Relaxed structures: Ga2TeSe

In Ga2TeSe, one Ga atom in 16 (site 4 of 4) was replaced by Zn, Ge or Cd. All runs used one cell of 32 atoms, in which the atoms and the lattice relaxed.

Ga2TeSe (P3m1), relaxed in PBE+D3(BJ) (GPAW):
{"group": "P3m1", "cell": {"a": 3.943, "c": 16.151}, "sites": [["Ga", "1a", 0, 0, 0.4357], ["Ga", "1a", 0, 0, 0.5873], ["Ga", "1b", "1/3", "2/3", 0.0644], ["Ga", "1b", "1/3", "2/3", 0.9127], ["Se", "1a", 0, 0, 0.8444], ["Se", "1c", "2/3", "1/3", 0.6557], ["Te", "1a", 0, 0, 0.1474], ["Te", "1c", "2/3", "1/3", 0.3524]]}

Zn substituting for Ga (site 4 of 4) in Ga2TeSe (P3m1), 1 in 16, spin-polarized, relaxed in PBE+D3(BJ) (GPAW):
{"group": "P3m1", "cell": {"a": 7.89, "c": 15.918}, "sites": [["Ga", "1a", 0, 0, 0.5816], ["Ga", "1c", "2/3", "1/3", 0.067], ["Ga", "1c", "2/3", "1/3", 0.9126], ["Ga", "3d", 0.1668, 0.3337, 0.9124], ["Ga", "3d", 0.1671, 0.3341, 0.0667], ["Ga", "3d", 0.5023, 0.0046, 0.5883], ["Ga", "3d", 0.5031, 0.0063, 0.4336], ["Se", "1a", 0, 0, 0.8439], ["Se", "1b", "1/3", "2/3", 0.654], ["Se", "3d", 0.3327, 0.1664, 0.6574], ["Se", "3d", 0.5001, 0.0001, 0.8435], ["Te", "1a", 0, 0, 0.15], ["Te", "1b", "1/3", "2/3", 0.3536], ["Te", "3d", 0.0001, 0.5, 0.1508], ["Te", "3d", 0.3321, 0.166, 0.3494], ["Zn", "1a", 0, 0, 0.4311]]}

Ge substituting for Ga (site 4 of 4) in Ga2TeSe (P3m1), 1 in 16, spin-polarized, relaxed in PBE+D3(BJ) (GPAW):
{"group": "P3m1", "cell": {"a": 7.897, "c": 16.146}, "sites": [["Ga", "1a", 0, 0, 0.5919], ["Ga", "1c", "2/3", "1/3", 0.0642], ["Ga", "1c", "2/3", "1/3", 0.9123], ["Ga", "3d", 0.0012, 0.5006, 0.4366], ["Ga", "3d", 0.1667, 0.3333, 0.064], ["Ga", "3d", 0.1667, 0.3335, 0.9123], ["Ga", "3d", 0.5004, 0.0009, 0.5887], ["Ge", "1a", 0, 0, 0.432], ["Se", "1a", 0, 0, 0.8443], ["Se", "1b", "1/3", "2/3", 0.6556], ["Se", "3d", 0.0001, 0.5, 0.8442], ["Se", "3d", 0.3383, 0.1691, 0.6577], ["Te", "1a", 0, 0, 0.1471], ["Te", "1b", "1/3", "2/3", 0.3525], ["Te", "3d", 0.0002, 0.5001, 0.1472], ["Te", "3d", 0.3419, 0.171, 0.3494]]}

Cd substituting for Ga (site 4 of 4) in Ga2TeSe (P3m1), 1 in 16, relaxed in PBE+D3(BJ) (GPAW):
{"group": "P3m1", "cell": {"a": 7.888, "c": 16.079}, "sites": [["Cd", "1a", 0, 0, 0.4395], ["Ga", "1a", 0, 0, 0.5947], ["Ga", "1c", "2/3", "1/3", 0.0656], ["Ga", "1c", "2/3", "1/3", 0.9126], ["Ga", "3d", 0.1668, 0.3337, 0.065], ["Ga", "3d", 0.1669, 0.3338, 0.9125], ["Ga", "3d", 0.5035, 0.0071, 0.5875], ["Ga", "3d", 0.5052, 0.0103, 0.4333], ["Se", "1a", 0, 0, 0.8445], ["Se", "1b", "1/3", "2/3", 0.6507], ["Se", "3d", 0.0001, 0.5001, 0.8441], ["Se", "3d", 0.3396, 0.1698, 0.6611], ["Te", "1a", 0, 0, 0.1481], ["Te", "1b", "1/3", "2/3", 0.3562], ["Te", "3d", 0.0006, 0.5003, 0.1483], ["Te", "3d", 0.3406, 0.1703, 0.3443]]}
